C34H54Te2 (P-1)

C34H54Te2 was derived from C34H54S2 (P-1) by replacing S by Te.

Method
VASP relaxed the cell in HSE06+D3, with PBE PAW potentials (H, C, Te_GW), a 520 eV cutoff, Gaussian smearing of 0.02 eV, 25% exact exchange screened at 0.2 1/Å, and energies, forces and stresses corrected to twice the k-points along each axis by r2SCAN's change. That geometry also served for LDA (GPAW).

Computing times, on virtual CPUs of a shared AMD EPYC server
Method | k-points | One run
HSE06+D3 (VASP) | 4×3×1 | not given
r2SCAN+D3(BJ) (our DFT code) | 5×4×1 | 2 min on 2 CPUs
LDA (GPAW) | 5×4×1 | not given
HISS (our DFT code) | 4×3×1 | 2.8 min on 4 CPUs
One run is the wall time to compute the 90-atom cell from scratch, at fixed geometry with those k-points, plus any analysis of its bands, orbitals and charges, which differs between methods. Semilocal runs correct the energies, forces and stresses of HSE06+D3 (VASP) and HISS (our DFT code) for a coarse k-mesh, and a single run's time leaves them out.

Spin-orbit coupling is left out of the properties listed below, though the crystal holds Te. HSE06+D3 (VASP): In tests on layered crystals, this functional mostly had a layer's own lattice within 1%, but put the layers 2 to 3% too far apart. The HSE06+D3 k-mesh is coarse, which can put its gap about 0.05 eV off.

Structure
The crystal is triclinic (P-1). Its primitive cell in POSCAR format:
C34H54Te2
1.0
4.1217 0.0922 0.0241
0.9485 6.2884 0.0005
0.8667 2.6926 30.131
H C Te
54 34 2
Direct
0.7835 0.1203 0.5083
0.2165 0.8797 0.4917
0.9419 0.1787 0.5868
0.0581 0.8213 0.4132
0.0805 0.5485 0.6654
0.9195 0.4515 0.3346
0.7131 0.4628 0.683
0.2869 0.5372 0.317
0.9546 0.0922 0.66
0.0454 0.9078 0.34
0.3262 0.1845 0.6476
0.6738 0.8155 0.3524
0.983 0.177 0.7389
0.017 0.823 0.2611
0.3615 0.2607 0.7269
0.6385 0.7393 0.2731
0.2193 0.8129 0.7159
0.7807 0.1871 0.2841
0.5989 0.8956 0.7045
0.4011 0.1044 0.2955
0.6368 0.9646 0.7839
0.3632 0.0354 0.2161
0.2539 0.8868 0.7955
0.7461 0.1132 0.2045
0.4775 0.5211 0.7729
0.5225 0.4789 0.2271
0.8603 0.5981 0.7607
0.1397 0.4019 0.2393
0.5224 0.5951 0.8521
0.4776 0.4049 0.1479
0.907 0.669 0.8398
0.093 0.331 0.1602
0.736 0.2272 0.8302
0.264 0.7728 0.1698
0.12 0.3001 0.8169
0.88 0.6999 0.1831
0.7943 0.3064 0.9091
0.2057 0.6936 0.0909
0.1815 0.3735 0.8954
0.8185 0.6265 0.1046
0.9908 0.9349 0.888
0.0092 0.0651 0.112
0.3777 0.0005 0.8734
0.6223 0.9995 0.1266
0.0627 0.0248 0.9659
0.9373 0.9752 0.0341
0.4559 0.0774 0.951
0.5441 0.9226 0.049
0.4959 0.7092 0.988
0.5041 0.2908 0.012
0.2322 0.6426 0.9489
0.7678 0.3574 0.0511
0.6269 0.6947 0.9322
0.3731 0.3053 0.0678
0.5019 0.3709 0.4658
0.4981 0.6291 0.5342
0.6604 0.2856 0.5044
0.3396 0.7144 0.4956
0.6617 0.4141 0.5394
0.3383 0.5859 0.4606
0.8151 0.3428 0.5814
0.1849 0.6572 0.4186
0.794 0.4793 0.6133
0.206 0.5207 0.3867
0.9205 0.4332 0.6594
0.0795 0.5668 0.3406
0.1062 0.2066 0.6691
0.8938 0.7934 0.3309
0.2029 0.1512 0.7173
0.7971 0.8488 0.2827
0.3781 0.9212 0.726
0.6219 0.0788 0.274
0.4738 0.8586 0.774
0.5262 0.1414 0.226
0.6419 0.6269 0.7825
0.3581 0.3731 0.2175
0.7405 0.5643 0.8304
0.2595 0.4357 0.1696
0.9046 0.3319 0.8391
0.0954 0.6681 0.1609
0.0087 0.2711 0.8868
0.9913 0.7289 0.1132
0.1654 0.0374 0.896
0.8346 0.9626 0.104
0.2734 0.9796 0.9437
0.7266 0.0204 0.0563
0.4147 0.744 0.9538
0.5853 0.256 0.0462
0.5378 0.7792 0.5911
0.4622 0.2208 0.4089

Properties
Property | HSE06+D3 | LDA
Band gap (eV) | 2.75 | 1.89
Volume per atom (Å³) | 8.65 | n/a
Harmonic-mean electron mass (m_e) | 3.965 | n/a
Harmonic-mean hole mass (m_e) | 1.74 | n/a

In HSE06+D3 the gap is indirect. Local-orbital LDA in the program CP2K disagrees on the harmonic-mean electron mass, giving 1.566 m_e. The machine-learned potential MACE-MPA-0+D3(BJ) has no result, as it relaxes the crystal to another structure.